Relaxed structures: K2OsBr6

Films of K2OsBr6 were cut with (001) or (110) faces. Each has the bulk's composition, and bare surfaces. Indices refer to the conventional cell of the ordered crystal (C2/m). The in-plane lattice was held at the bulk's, and all atoms relaxed.

K2OsBr6 (C2/m), spin-polarized, relaxed in HSE06:
{"group": "C2/m", "cell": {"a": 12.595, "b": 7.575, "c": 7.72, "beta": 127.19}, "sites": [["Br", "4i", 0.2413, 0, 0.2967], ["Br", "8j", 0.0318, 0.2326, 0.8053], ["K", "4i", 0.2495, 0, 0.7492], ["Os", "2a", 0, 0, 0]]}

K2OsBr6 (C2/m), spin-polarized, relaxed in PBEsol:
{"group": "C2/m", "cell": {"a": 12.411, "b": 7.208, "c": 7.34, "beta": 125.9}, "sites": [["Br", "4i", 0.244, 0, 0.2853], ["Br", "8j", 0.0223, 0.2422, 0.7848], ["K", "4i", 0.2489, 0, 0.7469], ["Os", "2a", 0, 0, 0]]}

K2OsBr6 (C2/m), spin-polarized, relaxed in r2SCAN:
{"group": "C2/m", "cell": {"a": 12.391, "b": 7.454, "c": 7.586, "beta": 126.76}, "sites": [["Br", "4i", 0.2459, 0, 0.2945], ["Br", "8j", 0.0292, 0.2371, 0.7969], ["K", "4i", 0.249, 0.5, 0.2543], ["Os", "2a", 0, 0, 0]]}

The (001) surface of K2OsBr6 (C2/m), 11.9 Å film, spin-polarized, relaxed in HSE06:
18
Lattice="7.3469 0.1119 0 -3.5412 6.4381 0 0 0 22.3418" pbc="T T F"
Br 2.095 3.164 6.37
Br 3.784 0.122 6.836
Br 5.574 3.202 6.836
K 7.227 0.182 6.941
Os 3.607 2.285 8.074
Br 1.677 1.384 9.397
Br 3.434 4.408 9.397
K -0.1 4.439 9.611
Br 5.139 1.395 9.809
Br -1.786 5.418 12.533
K 3.453 2.374 12.731
Br -0.081 2.405 12.945
Br 1.676 5.429 12.945
Os -0.254 4.528 14.267
K 7.015 0.305 15.401
Br 3.11 0.253 15.506
Br 5.126 3.723 15.506
Br 1.258 3.649 15.972

The (001) surface of K2OsBr6 (C2/m), 11.9 Å film, spin-polarized, relaxed in PBEsol:
18
Lattice="7.1763 -0.001 0 -3.5548 6.2339 0 0 0 22.3418" pbc="T T F"
Br 1.638 3.217 6.736
Br 3.381 0.172 6.794
Br 5.147 3.21 6.794
K 6.924 0.146 7.061
Os 3.365 2.213 8.187
Br 1.603 1.226 9.625
Br 3.35 4.233 9.625
K -0.21 4.291 9.626
Br 5.075 1.22 9.682
K 3.386 2.201 12.715
Br -0.175 2.259 12.717
Br -1.899 5.272 12.659
Br 1.572 5.266 12.717
Os -0.189 4.279 14.155
K 6.983 0.111 15.28
Br 3.349 0.086 15.548
Br 5.205 3.281 15.548
Br 1.538 3.275 15.605

The (001) surface of K2OsBr6 (C2/m), 11.9 Å film, spin-polarized, relaxed in r2SCAN:
18
Lattice="7.2275 0.1103 0 -3.4834 6.3336 0 0 0 22.3418" pbc="T T F"
Br 1.991 3.153 6.415
Br 3.683 0.097 6.849
Br 5.484 3.196 6.849
K 7.139 0.161 6.934
Os 3.533 2.257 8.107
Br 1.615 1.345 9.454
Br 3.376 4.375 9.454
K -0.123 4.381 9.659
Br 5.095 1.35 9.821
Br -1.796 5.353 12.521
K 3.421 2.322 12.683
Br -0.077 2.328 12.888
Br 1.683 5.358 12.888
Os -0.234 4.446 14.234
K 6.87 0.318 15.408
Br 3.099 0.272 15.493
Br 5.042 3.617 15.493
Br 1.308 3.55 15.927

The (110) surface of K2OsBr6 (C2/m), 11.7 Å film, spin-polarized, relaxed in HSE06:
18
Lattice="7.3472 0.1016 0 -3.4428 6.5537 0 0 0 21.9569" pbc="T T F"
Br 1.601 3.137 6.454
Br 0.43 6.47 6.497
Br -1.865 3.74 6.656
K -0.012 0.155 6.93
Os 0.154 4.456 7.933
Br 2.141 5.164 9.289
K 3.803 2.219 9.405
Br -0.125 2.471 9.446
Br -1.286 5.768 9.475
Br 5.435 0.821 12.482
Br 4.274 4.118 12.511
K 0.346 4.369 12.552
Br 2.008 1.424 12.668
Os 3.995 2.132 14.023
K -3.186 6.332 15.027
Br -1.333 2.747 15.3
Br 3.719 0.118 15.46
Br 2.548 3.451 15.503

The (110) surface of K2OsBr6 (C2/m), 11.7 Å film, spin-polarized, relaxed in PBEsol:
18
Lattice="7.1763 -0.0021 0 -3.4527 6.327 0 0 0 21.9569" pbc="T T F"
Br 1.773 2.985 6.589
Br 0.411 6.23 6.595
Br -1.713 3.411 6.681
K 0.126 0.06 6.94
Os 0.197 4.225 8.03
K 3.742 2.071 9.428
Br 2.09 5.025 9.418
Br -0.02 2.243 9.51
Br -1.362 5.453 9.514
Br 5.326 0.805 12.442
Br 3.984 4.014 12.446
Br 1.874 1.232 12.539
K 0.221 4.186 12.529
Os 3.766 2.033 13.927
K -3.339 6.2 15.017
Br -1.5 2.849 15.276
Br 3.553 0.027 15.362
Br 2.19 3.273 15.368

The (110) surface of K2OsBr6 (C2/m), 11.7 Å film, spin-polarized, relaxed in r2SCAN:
18
Lattice="7.2275 0.0783 0 -3.4065 6.4788 0 0 0 21.9569" pbc="T T F"
Br 1.636 3.125 6.461
Br 0.367 6.436 6.535
Br -1.857 3.619 6.705
K 0.046 0.162 6.925
Os 0.157 4.4 7.97
Br 2.144 5.158 9.312
K 3.737 2.17 9.447
Br -0.052 2.399 9.485
Br -1.31 5.671 9.536
Br 5.372 0.819 12.421
Br 4.114 4.092 12.472
K 0.325 4.321 12.51
Br 1.918 1.332 12.644
Os 3.905 2.091 13.987
K -3.212 6.25 15.032
Br -1.309 2.793 15.252
Br 3.695 0.055 15.422
Br 2.426 3.365 15.496
